Relaxed structures: AuSn4

Films of AuSn4 were cut with (001), (010) or (110) faces. Each has the bulk's composition, and bare surfaces. The in-plane lattice was held at the bulk's, and all atoms relaxed.

The (010) surface of AuSn4 (Ccce), 11.8 Å film, relaxed in PBEsol (Quantum ESPRESSO):
20
Lattice="6.5225 0 0 0 6.4875 0 0 0 21.9595" pbc="T T F"
Sn 1.085 1.08 6.607
Sn 4.346 2.164 6.607
Sn 2.176 4.324 6.607
Sn 5.437 5.408 6.607
Au 3.261 0 8.188
Au 0 3.244 8.188
Sn 5.461 1.037 9.567
Sn 2.2 2.207 9.567
Sn 4.323 4.281 9.567
Sn 1.062 5.45 9.567
Sn 2.2 1.037 12.393
Sn 5.461 2.207 12.393
Sn 1.062 4.281 12.393
Sn 4.323 5.45 12.393
Au 0 0 13.771
Au 3.261 3.244 13.771
Sn 4.346 1.08 15.353
Sn 1.085 2.164 15.353
Sn 5.437 4.324 15.353
Sn 2.176 5.408 15.353

The (110) surface of AuSn4 (Ccce), 8.5 Å film, relaxed in PBEsol (Quantum ESPRESSO):
15
Lattice="6.5225 0 0 0 6.7204 0 0 0 21.0282" pbc="T T F"
Sn 1.492 5.599 6.822
Sn 4.431 5.554 7.595
Sn 4.163 1.939 7.813
Au 6.366 3.62 8.066
Sn 1.111 1.236 8.584
Sn 2.197 4.409 9.457
Sn 5.313 0.189 10.286
Au 3.136 2.024 10.514
Sn 5.313 3.858 10.742
Sn 2.197 6.359 11.572
Sn 1.111 2.811 12.444
Au 6.366 0.428 12.963
Sn 4.163 2.109 13.216
Sn 4.431 5.214 13.433
Sn 1.492 5.168 14.207
